Zn3Pt3Si2 (Pmmm)

Zn3Pt3Si2 was modelled from Pd3Ni3Si2 (Pmmm; itself made from Ni3Fe by substitution) by replacing Ni by Pt, then replacing Pd by Zn.

Method
VASP relaxed the cell in PBEsol, with PBE PAW potentials (Si, Zn, Pt), a 450 eV cutoff, Gaussian smearing of 0.1 eV. A copy was also relaxed with the machine-learned potential MACE-MPA-0.

Computing times, on virtual CPUs of a shared server
Method | k-points | One run
PBEsol (VASP) | 9×9×5 | 4 min on 1 CPU
MACE-MPA-0 | n/a | under 1 s on 1 CPU
One run is the wall time to compute the 8-atom cell from scratch, at fixed geometry with those k-points, plus any analysis of its bands, orbitals and charges, which differs between methods.

A machine-learned potential finds that this structure, once disturbed, distorts and gains at least 130 meV per atom. The density of states is a broadened average over interpolated bands, and can be 20% or more from the value at the Fermi level itself.

Structure
{"space_group": "Pmmm (No. 47)", "abc_angstrom": [3.917, 3.989, 7.147], "angles": [90, 90, 90], "sites": [["Si", "2q", 0, 0, 0.2579], ["Pt", "1b", 0.5, 0, 0], ["Pt", "1g", 0, 0.5, 0.5], ["Pt", "1d", 0.5, 0, 0.5], ["Zn", "2t", 0.5, 0.5, 0.2473], ["Zn", "1e", 0, 0.5, 0]]}

Properties
Property | PBEsol | MACE-MPA-0
Formation energy (eV/atom) | −0.316 | −0.314
Volume per atom (Å³) | 13.96 | 14.25
Bulk modulus (GPa) | n/a | 160
Density of states at E_F (states/eV per atom) | 0.30 | n/a

It has no band gap in PBEsol.

Stability
At 0 K, MACE-MPA-0 finds it unstable, with imaginary vibration at the zone centre (down to 48i cm⁻¹).